Ag2NiAl (P3m1)

This crystal was modelled from Ag2CuAl (P3m1; itself made from Ag by substitution) by replacing Cu by Ni.

Structure relaxed by PBEsol in the program VASP.

Computing times, on virtual CPUs of a shared server
Method | k-points | One run
PBEsol (VASP) | 15×15×4 | 58 s on 1 CPU
One run is the wall time to compute the 4-atom cell from scratch, at fixed geometry with those k-points, plus any analysis of its bands, orbitals and charges, which differs between methods.

The density of states is a broadened average over interpolated bands, and can be 20% or more from the value at the Fermi level itself. The properties listed below are for a state with no moment on Ni. The plasma energy is the unscreened one, from the bands' slopes on the Fermi surface, which was sampled on a fine grid of its own, and not on the k-mesh. It is not the plasmon's energy, which is shifted by transitions between bands. Among metals that have been measured, Drude fits to optical data mostly come within 10% of such values for simple and noble metals. They are up to about 40% lower for transition metals and their compounds, and lower still for strongly correlated ones. The mean over directions is a root mean square. The product ρλ of resistivity and mean free path follows from the Fermi surface alone, which was sampled on a fine grid of its own, and not on the k-mesh. It assumes one mean free path λ for all electrons, and gives neither ρ nor λ by itself. The smaller it is, the less resistivity a thin film's or wire's surfaces add. As a guide to real films it is rough: among metals that have been measured, fits to resistivity against thickness match it for some, and are larger for most, at times tenfold. The mean over directions is a harmonic one.

The crystal is trigonal, P3m1 (No. 156), with a = 2.812 Å, c = 8.551 Å. Its sites are Al 1a (0, 0, 0.025); Ni 1b (1/3, 2/3, 0.232); Ag 1a (0, 0, 0.481), 1c (2/3, 1/3, 0.762).

Property | PBEsol
Formation energy (eV/atom) | −0.076
Volume per atom (Å³) | 14.64
Drude plasma energy (mean over directions), in eV | 5.86
Resistivity times mean free path, ρλ (mean over directions), in 10⁻¹⁶ Ω m² | 10.4
Density of states at E_F (states/eV per atom) | 0.42
Highest phonon at Γ (cm⁻¹) | 338

It has no band gap in PBEsol, and the states at the Fermi level are mainly Ni d.

At 0 K, PBEsol finds no imaginary vibration at the zone centre.